Relaxed structures from a DFT study of interstitial Li in HfO2 (P42/nmc)

They can include metastable forms and reference structures, such as a clean host or a free molecule. Learned potentials proposed many of the starting structures, and made any amorphous part.

A periodic cell (48 Hf, 1 Li and 96 O atoms, charge -1), relaxed in r2SCAN:
145
Lattice="0 -7.1528 10.4038 7.1528 -10.7293 0 7.1528 10.7293 0" pbc="T T T"
O 8.03 -6.173 0.231
O 4.52 -6.351 0.288
O 4.512 -2.756 0.276
O 7.965 -2.691 0.261
O 11.632 -2.636 0.31
O 8 0.943 0.258
O 11.627 0.873 0.28
O 4.404 4.488 0.308
O 8.011 4.471 0.283
O 8.073 7.982 0.28
O 1.054 0.816 0.373
O 4.314 0.917 0.39
Hf 7.999 -7.978 1.191
Hf 8.021 -0.878 1.247
Hf 4.458 -4.57 1.25
Hf 11.625 -4.435 1.291
Hf 4.531 -1.001 1.257
Hf 11.557 -0.882 1.348
Li 2.672 0.824 1.329
Hf 11.61 2.632 1.34
Hf 8.07 2.69 1.333
Hf 7.999 -4.435 1.355
Hf 0.794 -1.005 1.361
Hf 4.519 2.746 1.375
Hf 8.049 6.217 1.363
O 9.788 -8.255 2.195
O 6.258 -8.22 2.25
O 2.708 -0.856 2.204
O 6.254 -0.63 2.229
O 9.809 -4.452 2.318
O 2.724 -4.408 2.288
O 13.327 -0.96 2.338
O 9.787 -0.799 2.298
O 6.291 2.804 2.335
O 9.846 2.781 2.312
O 6.229 6.279 2.296
O 6.217 -4.448 2.353
O 8.032 -6.474 2.734
O 7.958 -2.442 2.761
O 4.529 -6.266 2.906
O 11.536 -2.691 2.943
O 0.893 -2.64 2.885
O 4.539 -2.552 2.903
O 11.587 0.895 2.891
O 8.065 1.015 2.897
O 4.388 4.445 2.925
O 8.066 4.557 2.906
O 8.044 -10.002 2.971
O 4.467 1.042 2.987
Hf 6.26 -9.764 3.883
Hf 2.719 -6.292 3.926
Hf 6.372 -6.132 3.896
Hf 9.678 -6.064 3.899
Hf 6.322 -2.812 3.943
Hf 9.651 -2.795 3.862
Hf 2.722 -2.649 3.888
Hf 13.355 -2.636 3.934
Hf 6.263 0.841 3.886
Hf 9.817 0.807 3.938
Hf 6.227 4.443 3.928
Hf 2.674 1.005 3.995
O 6.325 -11.544 4.924
O 6.258 -7.98 4.882
O 9.855 -7.905 4.9
O 13.527 -4.461 4.861
O 2.619 -4.449 4.858
O 9.879 -0.992 4.914
O 2.668 -0.857 4.889
O 6.203 -0.933 4.887
O 6.302 2.631 4.927
O 9.784 2.63 4.889
O 10.091 -4.419 5.032
O 6.017 -4.491 5.05
O 4.457 -9.838 5.473
O 8.104 -9.761 5.521
O 4.29 -6.281 5.538
O 8.04 -6.224 5.462
O 4.336 -2.683 5.525
O 8.01 -2.68 5.466
O 0.904 -2.636 5.47
O 8.07 0.821 5.494
O 4.407 0.914 5.531
O 8.054 4.44 5.5
O 11.839 -6.244 5.553
O 11.894 -2.662 5.579
Hf 0.886 -4.443 6.402
Hf 8.038 -11.6 6.468
Hf 4.447 -8.056 6.482
Hf 8.032 -8.015 6.526
Hf 11.633 -8.018 6.493
Hf 4.43 -4.48 6.538
Hf 8.026 -4.453 6.494
Hf 11.653 -4.451 6.538
Hf 4.44 -0.896 6.476
Hf 8.033 -0.904 6.544
Hf 11.635 -0.884 6.495
Hf 8.033 2.666 6.477
O 6.267 -11.615 7.535
O 9.824 -11.589 7.514
O 2.674 -8.099 7.479
O 6.232 -8.05 7.486
O 9.843 -8.024 7.514
O 2.614 -4.562 7.479
O 9.81 -4.489 7.539
O 13.47 -4.493 7.515
O 9.841 -0.968 7.503
O 6.223 -0.941 7.506
O 6.242 2.623 7.535
O 6.264 -4.478 7.555
O 8.06 -13.376 8.043
O 4.459 -9.881 8.075
O 8.035 -9.796 8.091
O 0.865 -6.402 8.103
O 4.474 -6.251 8.119
O 8.029 -6.282 8.073
O 11.623 -6.251 8.114
O 4.432 -2.736 8.105
O 8.025 -2.694 8.088
O 11.627 -2.745 8.116
O 8.039 0.809 8.092
O 4.464 0.886 8.123
Hf 2.654 -6.269 9.045
Hf 6.294 -13.433 9.069
Hf 2.682 -9.868 9.1
Hf 6.243 -9.878 9.095
Hf 9.825 -9.83 9.08
Hf 9.818 -6.255 9.097
Hf 13.412 -6.302 9.082
Hf 6.258 -6.232 9.102
Hf 6.222 -2.691 9.109
Hf 9.826 -2.72 9.087
Hf 2.651 -2.638 9.113
Hf 6.249 0.893 9.113
O 2.784 -8.098 10.029
O 2.551 -4.444 10.027
O 6.39 -15.244 10.073
O 6.208 -11.662 10.118
O 9.855 -11.576 10.126
O 13.493 -8.055 10.144
O 6.191 -8.04 10.078
O 9.771 -8.044 10.115
O 6.155 -4.472 10.149
O 9.817 -4.488 10.133
O 9.901 -0.955 10.107
O 6.184 -0.901 10.107

A periodic cell (48 Hf, 1 Li and 96 O atoms, charge -1), relaxed in r2SCAN:
145
Lattice="0 -7.1528 10.4038 7.1528 -10.7293 0 7.1528 10.7293 0" pbc="T T T"
O 8.054 -6.322 0.217
O 8.047 -2.811 0.244
O 4.326 -6.304 0.344
O 0.899 0.834 0.284
O 8.06 8.142 0.321
O 4.554 -2.689 0.357
O 11.548 -2.69 0.356
O 4.685 0.935 0.359
O 8.074 0.863 0.399
O 11.416 0.92 0.37
O 4.641 4.424 0.376
O 8.045 4.596 0.386
Hf 8.03 -8.093 1.303
Hf 8.023 -4.557 1.291
Hf 4.438 -4.491 1.339
Hf 8.048 -0.965 1.255
Hf 4.488 -0.894 1.343
Hf 8.053 2.725 1.312
Hf 11.658 -4.482 1.361
Hf 0.897 -0.881 1.443
Hf 11.602 -0.899 1.357
Hf 4.443 2.672 1.415
Hf 11.632 2.673 1.393
Hf 8.054 6.343 1.395
O 6.258 -8.169 2.323
O 6.27 -4.456 2.338
O 9.796 -4.497 2.325
O 2.718 -0.893 2.341
O 9.82 -0.86 2.347
O 13.381 -0.922 2.347
O 6.271 -0.837 2.343
O 6.253 2.742 2.301
O 9.848 2.744 2.301
O 9.804 -8.081 2.358
O 2.695 -4.442 2.355
O 6.263 6.279 2.36
O 7.99 -6.421 2.717
O 8.042 -2.546 2.73
O 8.053 -9.866 2.93
O 4.518 -6.239 2.933
O 0.906 -2.639 2.928
O 4.469 0.942 2.939
O 11.612 0.889 2.94
O 8.059 4.475 2.948
O 4.5 -2.674 2.963
O 11.592 -2.728 2.955
O 8.053 0.947 2.975
O 4.427 4.498 2.973
Hf 9.725 -2.77 3.849
Hf 6.356 -2.725 3.842
Hf 6.335 -6.138 3.906
Hf 9.684 -6.15 3.853
Hf 6.268 0.81 3.925
Hf 9.828 0.778 3.945
Hf 6.241 -9.751 3.95
Hf 2.689 -6.299 3.955
Hf 2.703 -2.658 3.989
Hf 13.403 -2.671 3.974
Hf 2.69 1.002 3.972
Hf 6.257 4.441 3.958
O 6.354 -11.553 4.938
O 6.118 -7.957 4.908
O 9.981 -7.925 4.944
O 2.527 -4.481 4.89
O 6.103 -0.964 4.939
O 10.041 -1.004 4.927
O 2.624 -0.805 4.938
O 6.338 2.597 4.926
O 9.826 2.595 4.925
O 6.503 6.249 4.873
O 10.13 -4.467 4.992
O 5.992 -4.414 4.99
O 8.035 -6.357 5.414
O 8.062 -2.551 5.399
O 4.524 -9.846 5.534
O 8.067 -9.699 5.517
O 0.929 -2.618 5.524
O 8.085 0.759 5.546
O 4.447 0.91 5.528
O 8.094 4.39 5.54
O 4.286 -6.233 5.578
O 11.933 -6.235 5.629
O 4.193 -2.684 5.63
O 11.94 -2.712 5.616
Hf 8.06 -4.451 6.079
Hf 0.908 -4.469 6.422
Hf 8.06 -11.56 6.475
Hf 4.471 -8.038 6.48
Hf 11.647 -8.024 6.495
Hf 4.452 -0.882 6.499
Hf 11.662 -0.912 6.496
Hf 8.06 2.62 6.487
Hf 4.541 -4.465 6.611
Hf 11.567 -4.474 6.618
Hf 8.07 -8.019 6.668
Hf 8.044 -0.925 6.681
O 6.425 -4.514 7.429
O 9.684 -4.434 7.437
O 2.688 -8.08 7.545
O 6.226 -8.012 7.542
O 6.287 -11.603 7.559
O 9.838 -11.603 7.561
O 9.901 -8 7.567
O 2.652 -4.484 7.563
O 13.469 -4.474 7.557
O 6.21 -0.915 7.574
O 9.89 -0.925 7.556
O 6.277 2.661 7.552
O 8.062 -13.381 8.066
O 4.487 -9.848 8.145
O 8.062 -9.787 8.105
O 0.906 -6.318 8.107
O 8.056 0.845 8.149
O 4.475 0.893 8.142
O 8.064 -6.399 8.217
O 4.482 -6.195 8.15
O 11.615 -6.164 8.174
O 4.497 -2.782 8.177
O 11.627 -2.749 8.152
O 8.042 -2.532 8.217
Li 8.053 -4.459 8.663
Hf 6.309 -13.481 9.066
Hf 6.266 -9.931 9.142
Hf 9.854 -9.941 9.15
Hf 2.72 -9.762 9.139
Hf 2.668 -6.243 9.086
Hf 13.449 -6.249 9.081
Hf 2.656 -2.759 9.079
Hf 6.243 0.971 9.145
Hf 9.86 -6.359 9.207
Hf 6.238 -6.344 9.173
Hf 6.233 -2.558 9.216
Hf 9.878 -2.571 9.18
O 6.564 -4.451 9.975
O 9.566 -4.444 9.984
O 9.904 -11.731 10.147
O 6.333 -8.127 10.143
O 2.854 -7.994 10.141
O 13.256 -7.992 10.145
O 6.231 -15.23 10.16
O 6.214 -11.727 10.153
O 9.773 -8.141 10.163
O 2.729 -4.504 10.176
O 6.219 -0.786 10.192
O 9.889 -0.8 10.174

A periodic cell (48 Hf, 1 Li and 96 O atoms, charge -1), relaxed in r2SCAN:
145
Lattice="0 -7.1528 10.4038 7.1528 -10.7293 0 7.1528 10.7293 0" pbc="T T T"
O 4.475 -2.593 0.24
O 11.617 0.841 0.247
O 4.501 4.472 0.226
O 4.514 -6.211 0.298
O 11.641 -2.755 0.269
O 8.044 -2.682 0.268
O 0.82 0.908 0.341
O 4.364 0.855 0.336
O 8.176 4.444 0.304
O 7.974 7.995 0.253
O 7.69 -6.228 0.412
O 8.404 0.88 0.412
Hf 0.886 -0.947 1.222
Hf 11.653 -0.91 1.244
Hf 4.472 2.685 1.225
Hf 11.626 2.664 1.171
Hf 8.086 6.231 1.247
Hf 8.023 -4.463 1.283
Hf 11.639 -4.491 1.292
Hf 4.481 -4.435 1.267
Hf 8.103 -0.898 1.288
Hf 7.998 -8.027 1.369
Hf 4.513 -0.912 1.381
Hf 8.086 2.661 1.355
O 6.173 -7.994 2.334
O 9.826 -4.472 2.298
O 2.681 -4.399 2.26
O 6.27 -4.326 2.287
O 9.878 -0.951 2.313
O 2.653 -0.851 2.27
O 6.323 -0.866 2.327
O 13.425 -0.895 2.286
O 6.23 2.71 2.34
O 9.92 2.792 2.253
O 6.289 6.213 2.267
O 9.866 -8.026 2.357
O 4.472 -2.588 2.832
O 11.627 0.821 2.831
O 4.459 4.523 2.834
O 8.028 -9.722 2.921
O 8.036 -6.26 2.937
O 4.506 -6.068 2.927
O 11.669 -2.76 2.877
O 0.9 -2.657 2.858
O 8.082 -2.659 2.896
O 4.491 0.87 2.895
O 8.087 0.964 2.901
O 8.07 4.437 2.929
Hf 6.241 4.46 3.817
Hf 6.229 -9.889 3.874
Hf 2.734 -6.3 3.891
Hf 6.238 -6.302 3.914
Hf 9.848 -6.249 3.877
Hf 6.277 -2.659 3.869
Hf 9.872 -2.737 3.855
Hf 13.46 -2.731 3.882
Hf 2.686 -2.624 3.864
Hf 9.884 0.794 3.892
Hf 6.285 0.936 3.898
Hf 2.686 0.975 3.869
O 2.799 -4.41 4.849
O 10.085 2.587 4.76
O 6.375 -11.683 4.862
O 6.145 -8.079 4.916
O 9.803 -7.988 4.949
O 6.128 -4.466 4.891
O 9.769 -4.488 4.927
O 9.833 -1.003 4.915
O 6.249 -0.852 4.874
O 2.685 -0.802 4.875
O 6.432 2.745 4.915
O 6.526 6.194 4.864
O 4.539 -10.031 5.442
O 11.664 -6.235 5.433
O 4.466 -2.556 5.364
O 8.086 0.847 5.448
O 8.008 -9.788 5.505
O 7.91 -6.257 5.526
O 11.718 -2.792 5.468
O 1.013 -2.668 5.502
O 7.902 -2.722 5.499
O 4.51 1.02 5.461
O 4.351 -6.272 5.622
O 8.426 4.413 5.632
Hf 4.477 -4.311 6.331
Hf 4.51 -8.225 6.443
Hf 8.044 -11.579 6.463
Hf 8.009 -8.018 6.534
Hf 7.989 -4.487 6.546
Hf 0.876 -4.43 6.5
Hf 11.626 -1.033 6.535
Hf 8.006 -0.924 6.479
Hf 4.461 -0.796 6.451
Hf 7.938 2.578 6.516
Hf 11.542 -7.98 6.55
Hf 11.568 -4.515 6.593
Li 2.763 -6.391 6.793
O 2.652 -8.378 7.27
O 6.239 -0.678 7.419
O 6.293 -11.846 7.458
O 9.817 -11.638 7.486
O 6.257 -8.108 7.54
O 9.769 -7.985 7.53
O 2.756 -4.567 7.5
O 6.151 -4.582 7.522
O 13.417 -4.593 7.458
O 9.764 -4.505 7.501
O 9.802 -0.997 7.487
O 6.194 2.702 7.516
O 4.55 -2.542 7.87
O 4.514 -9.94 8.046
O 8.014 -9.898 8.086
O 4.247 -6.711 8.123
O 0.985 -6.354 8.145
O 11.586 -6.257 8.065
O 11.597 -2.774 8.09
O 7.935 -2.742 8.091
O 4.394 0.915 8.077
O 8.01 0.893 8.082
O 8.104 -13.604 8.159
O 7.946 -6.245 8.17
Hf 2.679 -9.773 9.017
Hf 5.972 -6.194 9.021
Hf 2.858 -2.794 8.994
Hf 6.287 -13.379 9.142
Hf 9.788 -9.946 9.112
Hf 6.245 -9.71 9.147
Hf 9.754 -6.298 9.139
Hf 13.434 -6.301 9.073
Hf 6.134 -2.921 9.148
Hf 9.766 -2.661 9.094
Hf 6.22 0.785 9.087
Hf 2.699 -6.081 9.334
O 2.533 -8.046 10.043
O 9.965 -4.453 10.04
O 6.259 -1.009 10.039
O 6.179 -15.246 10.061
O 9.779 -11.74 10.104
O 6.196 -11.536 10.053
O 9.881 -8.148 10.091
O 13.395 -8.093 10.089
O 9.854 -0.85 10.064
O 6.313 -7.938 10.165
O 6.498 -4.601 10.257
O 2.404 -4.316 10.293

A periodic cell (20 Hf and 40 O atoms), relaxed in HSE06:
60
Lattice="3.5764 7.1528 -5.2019 3.5764 7.1528 5.2019 7.1528 -3.5764 -5.2019" pbc="T T T"
O 9.835 2.682 -8.073
O 8.046 4.47 -7.532
Hf 6.257 4.47 -6.504
Hf 9.835 4.471 -6.505
O 6.26 2.682 -5.472
O 9.836 2.683 -5.472
O 6.26 6.259 -5.472
O 9.835 6.258 -5.472
O 13.412 9.835 -5.473
O 8.046 0.894 -4.932
O 4.47 4.471 -4.931
O 8.046 4.47 -4.932
O 8.046 8.047 -4.932
O 11.623 8.047 -4.932
Hf 8.047 -0.894 -3.9
Hf 4.47 2.683 -3.901
Hf 8.046 2.682 -3.899
Hf 4.47 6.259 -3.9
Hf 8.047 6.259 -3.899
Hf 11.624 6.259 -3.9
Hf 8.046 9.836 -3.899
Hf 11.624 9.835 -3.9
O 6.259 -0.894 -2.872
O 2.682 2.682 -2.872
O 6.258 2.682 -2.871
O 9.835 2.683 -2.872
O 6.259 6.259 -2.872
O 9.835 6.258 -2.872
O 6.259 9.835 -2.872
O 9.835 9.835 -2.872
O 4.47 0.894 -2.33
O 8.047 0.894 -2.33
O 4.471 4.471 -2.33
O 8.047 4.47 -2.33
O 4.47 8.047 -2.33
O 8.047 8.047 -2.33
O 11.624 8.047 -2.33
O 8.047 11.623 -2.33
Hf 2.681 0.894 -1.302
Hf 6.26 0.894 -1.302
Hf 2.683 4.47 -1.302
Hf 6.259 4.471 -1.302
Hf 9.835 4.471 -1.301
Hf 6.259 8.047 -1.303
Hf 9.835 8.047 -1.302
Hf 6.259 11.623 -1.302
O 2.683 2.682 -0.27
O 6.259 2.682 -0.27
O 6.259 6.259 -0.27
O 9.836 6.259 -0.27
O 6.259 9.834 -0.27
O 0.893 0.894 0.27
O 4.47 4.471 0.27
O 8.046 4.47 0.27
O 4.47 8.047 0.271
O 8.046 8.047 0.271
Hf 4.471 6.258 1.303
Hf 8.047 6.258 1.301
O 6.26 6.259 2.33
O 4.47 8.047 2.871

A periodic cell (20 Hf, 1 Li and 40 O atoms, charge +1), relaxed in HSE06:
61
Lattice="3.5764 7.1528 -5.2019 3.5764 7.1528 5.2019 7.1528 -3.5764 -5.2019" pbc="T T T"
O 9.799 2.702 -8.058
O 8.012 4.478 -7.563
Hf 6.234 4.487 -6.499
Hf 9.811 4.49 -6.52
O 6.247 2.678 -5.462
O 9.841 2.713 -5.459
O 6.231 6.269 -5.542
O 13.472 9.849 -5.463
O 9.804 6.277 -5.435
O 8.07 0.919 -4.955
O 4.466 4.446 -4.98
O 8.026 4.467 -4.962
O 11.604 8.094 -4.964
O 7.953 8.05 -4.853
Hf 7.951 -0.825 -3.89
Hf 4.488 2.67 -3.912
Hf 8.032 2.698 -3.941
Hf 4.391 6.192 -3.927
Hf 8.119 6.209 -3.889
Hf 11.639 6.306 -3.915
Li 6.254 8.044 -3.912
Hf 8.086 9.932 -3.941
Hf 11.602 9.853 -3.883
O 6.237 6.35 -2.971
O 6.251 9.728 -2.972
O 2.684 2.661 -2.913
O 6.275 2.704 -2.855
O 9.786 2.668 -2.85
O 9.828 9.818 -2.86
O 6.207 -0.902 -2.839
O 9.865 6.258 -2.84
O 8.027 0.83 -2.351
O 4.461 4.509 -2.384
O 8.038 4.535 -2.356
O 11.621 8.041 -2.356
O 8.022 11.595 -2.384
O 4.486 0.914 -2.329
O 8.036 8.005 -2.282
O 4.451 8.064 -2.278
Hf 2.67 0.907 -1.385
Hf 6.249 0.898 -1.288
Hf 2.67 4.49 -1.294
Hf 6.233 4.481 -1.328
Hf 9.812 4.5 -1.292
Hf 9.815 8.053 -1.319
Hf 6.253 11.657 -1.314
Hf 6.243 8.062 -1.23
O 2.721 2.699 -0.343
O 6.193 2.702 -0.264
O 6.283 6.245 -0.296
O 6.233 9.877 -0.301
O 9.861 6.268 -0.234
O 4.466 4.527 0.222
O 8.063 4.452 0.238
O 8.018 8.048 0.289
O 4.5 8.075 0.295
O 0.989 0.916 0.353
Hf 8.005 6.24 1.285
Hf 4.416 6.303 1.295
O 6.229 6.28 2.291
O 4.433 8.025 2.883

A periodic cell (20 Hf, 1 Li and 40 O atoms, charge -1), relaxed in HSE06:
61
Lattice="3.5764 7.1528 -5.2019 3.5764 7.1528 5.2019 7.1528 -3.5764 -5.2019" pbc="T T T"
O 10.045 2.893 -7.899
O 8.127 4.503 -7.58
Hf 9.868 4.494 -6.368
O 6.618 2.628 -5.79
O 6.261 6.093 -5.478
O 9.774 2.609 -5.435
O 9.771 6.41 -5.394
O 13.527 9.906 -5.378
O 4.642 4.218 -5.166
O 11.422 8.297 -5.15
O 8.048 0.735 -5.006
O 8.208 4.459 -4.913
O 7.806 8.007 -4.817
O 4.736 7.985 -4.662
Hf 7.984 2.589 -4.099
Hf 4.441 5.936 -4.025
Hf 11.641 6.548 -4.027
Hf 8.169 6.195 -3.888
Hf 8.019 -0.941 -3.752
Hf 4.212 2.671 -3.811
Li 6.295 7.949 -3.782
Hf 11.874 9.84 -3.792
O 9.865 10.036 -3.165
O 6.219 2.406 -3.149
O 6.398 9.601 -2.951
O 6.207 -0.825 -2.834
O 2.461 2.414 -2.777
O 9.63 2.706 -2.791
O 9.971 6.141 -2.777
O 6.146 6.362 -2.834
O 4.524 4.344 -2.455
O 8.142 0.735 -2.384
O 4.361 0.803 -2.351
O 7.91 4.571 -2.396
O 11.571 8.14 -2.429
O 7.894 11.621 -2.445
O 8.16 7.843 -2.287
O 4.513 8.408 -2.01
Hf 6.274 0.939 -1.488
Hf 9.779 11.559 -1.509
Hf 9.673 4.441 -1.374
Hf 2.685 4.479 -1.417
Hf 6.392 8.082 -1.272
Hf 2.635 0.838 -1.226
Hf 6.212 4.621 -1.241
Hf 9.873 7.884 -1.209
Hf 6.238 11.674 -1.169
O 5.852 2.716 -0.605
O 2.808 2.749 -0.356
O 9.822 6.11 -0.159
O 6.342 6.365 -0.21
O 6.145 9.821 -0.223
O 7.947 4.378 0.185
O 4.501 4.665 0.154
O 8.123 8.113 0.245
O 4.254 8.113 0.523
Hf 4.514 2.842 1.082
Hf 8.003 6.226 1.327
Hf 4.311 6.333 1.443
O 6.212 6.124 2.292
O 4.389 7.64 3.171

A periodic cell (20 Hf, 1 Li and 40 O atoms, net moment 1 μB), relaxed in HSE06:
61
Lattice="3.5764 7.1528 -5.2019 3.5764 7.1528 5.2019 7.1528 -3.5764 -5.2019" pbc="T T T"
O 10.008 2.843 -7.947
O 8.111 4.478 -7.583
Hf 6.23 4.412 -6.656
Hf 9.86 4.5 -6.406
O 6.566 2.616 -5.739
O 6.228 6.123 -5.489
O 9.775 2.651 -5.435
O 9.775 6.378 -5.4
O 13.518 9.838 -5.404
O 4.61 4.236 -5.118
O 11.459 8.251 -5.1
O 8.079 0.765 -4.998
O 8.143 4.473 -4.945
O 7.826 8.005 -4.814
O 4.719 7.996 -4.683
Hf 7.985 2.621 -4.081
Hf 4.464 5.977 -4.037
Hf 11.618 6.491 -4.023
Hf 8.151 6.192 -3.878
Hf 7.985 -0.928 -3.773
Hf 4.279 2.632 -3.803
Li 6.292 7.993 -3.786
Hf 11.818 9.857 -3.796
O 6.232 2.453 -3.092
O 9.862 9.988 -3.109
O 6.17 6.358 -2.86
O 6.373 9.668 -2.934
O 6.19 -0.846 -2.828
O 2.5 2.458 -2.814
O 9.663 2.668 -2.81
O 9.944 6.148 -2.788
O 4.476 4.366 -2.454
O 8.099 0.741 -2.38
O 7.93 4.538 -2.393
O 11.618 8.117 -2.426
O 7.951 11.629 -2.441
O 4.384 0.835 -2.339
O 8.133 7.88 -2.273
O 4.508 8.371 -2.058
Hf 6.264 0.929 -1.438
Hf 9.691 4.423 -1.353
Hf 2.637 0.847 -1.253
Hf 2.683 4.487 -1.32
Hf 6.199 4.595 -1.276
Hf 6.247 11.646 -1.297
Hf 9.879 7.898 -1.246
Hf 6.361 8.088 -1.245
O 5.9 2.719 -0.55
O 2.808 2.726 -0.347
O 9.852 6.127 -0.177
O 6.309 6.335 -0.229
O 6.16 9.857 -0.222
O 7.968 4.391 0.188
O 4.469 4.641 0.159
O 8.11 8.08 0.26
O 4.301 8.105 0.476
Hf 4.521 2.827 1.11
Hf 8.002 6.221 1.313
Hf 4.354 6.333 1.422
O 6.234 6.155 2.302
O 4.391 7.687 3.127

A periodic cell (20 Hf and 40 O atoms), relaxed in DD-RSH-CAM:
60
Lattice="3.5764 7.1528 -5.2019 3.5764 7.1528 5.2019 7.1528 -3.5764 -5.2019" pbc="T T T"
O 9.835 2.682 -8.078
O 8.046 4.47 -7.527
Hf 6.257 4.47 -6.504
Hf 9.835 4.471 -6.505
O 6.26 2.682 -5.477
O 9.836 2.683 -5.476
O 6.26 6.259 -5.477
O 9.835 6.258 -5.477
O 13.412 9.835 -5.477
O 8.046 0.894 -4.927
O 4.47 4.471 -4.927
O 8.046 4.47 -4.927
O 8.046 8.047 -4.927
O 11.623 8.047 -4.927
Hf 8.047 -0.894 -3.9
Hf 4.47 2.683 -3.901
Hf 8.046 2.682 -3.899
Hf 4.47 6.259 -3.9
Hf 8.047 6.259 -3.899
Hf 11.624 6.259 -3.9
Hf 8.047 9.836 -3.899
Hf 11.624 9.835 -3.9
O 6.259 -0.894 -2.876
O 2.683 2.682 -2.876
O 6.258 2.682 -2.876
O 9.835 2.683 -2.876
O 6.259 6.259 -2.876
O 9.835 6.258 -2.876
O 6.259 9.835 -2.877
O 9.836 9.835 -2.876
O 4.47 0.894 -2.326
O 8.047 0.894 -2.326
O 4.471 4.471 -2.326
O 8.047 4.47 -2.326
O 4.47 8.047 -2.326
O 8.047 8.047 -2.326
O 11.624 8.047 -2.325
O 8.047 11.623 -2.326
Hf 2.681 0.894 -1.302
Hf 6.26 0.894 -1.302
Hf 2.683 4.47 -1.302
Hf 6.259 4.471 -1.302
Hf 9.835 4.471 -1.301
Hf 6.259 8.047 -1.303
Hf 9.835 8.047 -1.302
Hf 6.259 11.623 -1.302
O 2.683 2.682 -0.275
O 6.259 2.682 -0.275
O 6.259 6.259 -0.275
O 9.836 6.259 -0.275
O 6.259 9.834 -0.275
O 0.893 0.894 0.275
O 4.47 4.471 0.275
O 8.046 4.47 0.275
O 4.47 8.047 0.275
O 8.046 8.047 0.275
Hf 4.471 6.257 1.303
Hf 8.047 6.258 1.301
O 6.26 6.259 2.326
O 4.47 8.047 2.876

A periodic cell (20 Hf, 1 Li and 40 O atoms, charge +1), relaxed in DD-RSH-CAM:
61
Lattice="3.5764 7.1528 -5.2019 3.5764 7.1528 5.2019 7.1528 -3.5764 -5.2019" pbc="T T T"
O 9.8 2.702 -8.064
O 8.012 4.477 -7.558
Hf 6.232 4.485 -6.503
Hf 9.812 4.491 -6.522
O 6.248 2.678 -5.467
O 9.838 2.714 -5.462
O 6.228 6.267 -5.547
O 13.472 9.852 -5.467
O 9.801 6.279 -5.44
O 8.068 0.917 -4.951
O 4.466 4.448 -4.974
O 8.025 4.468 -4.957
O 11.604 8.094 -4.959
O 7.945 8.049 -4.846
Hf 7.953 -0.826 -3.886
Hf 4.489 2.671 -3.909
Hf 8.031 2.695 -3.939
Hf 4.393 6.193 -3.925
Hf 8.118 6.21 -3.887
Hf 11.638 6.307 -3.915
Li 6.254 8.045 -3.912
Hf 8.086 9.932 -3.941
Hf 11.602 9.852 -3.88
O 6.237 6.359 -2.978
O 6.253 9.72 -2.98
O 2.683 2.66 -2.917
O 6.274 2.704 -2.86
O 9.786 2.671 -2.857
O 9.827 9.818 -2.867
O 6.207 -0.899 -2.846
O 9.864 6.258 -2.845
O 4.464 4.51 -2.379
O 8.034 4.537 -2.353
O 11.624 8.042 -2.351
O 8.019 11.594 -2.379
O 8.033 0.829 -2.347
O 4.486 0.915 -2.322
O 8.038 8.004 -2.275
O 4.45 8.067 -2.273
Hf 2.671 0.906 -1.386
Hf 6.256 0.898 -1.295
Hf 2.672 4.49 -1.296
Hf 6.233 4.476 -1.324
Hf 9.807 4.498 -1.298
Hf 9.818 8.053 -1.319
Hf 6.253 11.658 -1.313
Hf 6.243 8.062 -1.233
O 2.722 2.699 -0.348
O 6.19 2.698 -0.268
O 6.283 6.246 -0.303
O 6.232 9.876 -0.304
O 9.864 6.265 -0.238
O 4.465 4.527 0.227
O 8.06 4.452 0.242
O 8.019 8.048 0.294
O 4.497 8.074 0.3
O 0.998 0.916 0.36
Hf 8.006 6.239 1.286
Hf 4.418 6.3 1.298
O 6.231 6.282 2.286
O 4.433 8.024 2.888

A periodic cell (20 Hf, 1 Li and 40 O atoms, charge -1), relaxed in DD-RSH-CAM:
61
Lattice="3.5764 7.1528 -5.2019 3.5764 7.1528 5.2019 7.1528 -3.5764 -5.2019" pbc="T T T"
O 10.033 2.893 -7.904
O 8.123 4.503 -7.577
Hf 9.864 4.491 -6.37
O 6.615 2.63 -5.788
O 6.258 6.098 -5.486
O 9.772 2.608 -5.438
O 9.769 6.404 -5.397
O 13.522 9.906 -5.383
O 4.642 4.228 -5.161
O 11.422 8.285 -5.143
O 8.043 0.738 -5
O 8.21 4.46 -4.909
O 7.801 8.005 -4.812
O 4.741 7.99 -4.661
Hf 7.987 2.591 -4.101
Hf 4.436 5.945 -4.023
Hf 11.645 6.536 -4.023
Hf 8.168 6.195 -3.886
Hf 4.223 2.674 -3.814
Li 6.294 7.948 -3.785
Hf 11.863 9.837 -3.795
Hf 8.018 -0.939 -3.749
O 9.86 10.039 -3.162
O 6.225 2.407 -3.146
O 6.395 9.595 -2.958
O 6.207 -0.823 -2.838
O 2.473 2.413 -2.783
O 9.633 2.709 -2.796
O 9.967 6.144 -2.781
O 6.147 6.364 -2.843
O 4.526 4.351 -2.451
O 8.143 0.732 -2.378
O 7.913 4.577 -2.388
O 11.57 8.135 -2.424
O 7.894 11.623 -2.44
O 4.365 0.803 -2.346
O 8.159 7.841 -2.28
O 4.51 8.405 -2.011
Hf 6.276 0.935 -1.485
Hf 9.778 11.562 -1.507
Hf 9.677 4.443 -1.374
Hf 2.685 4.48 -1.417
Hf 6.389 8.08 -1.274
Hf 2.638 0.841 -1.229
Hf 6.214 4.618 -1.24
Hf 9.872 7.886 -1.208
Hf 6.237 11.672 -1.167
O 5.855 2.714 -0.602
O 2.812 2.751 -0.361
O 9.822 6.112 -0.166
O 6.345 6.362 -0.219
O 6.15 9.818 -0.228
O 7.951 4.38 0.19
O 4.504 4.661 0.158
O 8.117 8.111 0.249
O 4.254 8.106 0.52
Hf 4.512 2.839 1.08
Hf 8.004 6.226 1.326
Hf 4.315 6.33 1.445
O 6.214 6.123 2.288
O 4.392 7.645 3.168
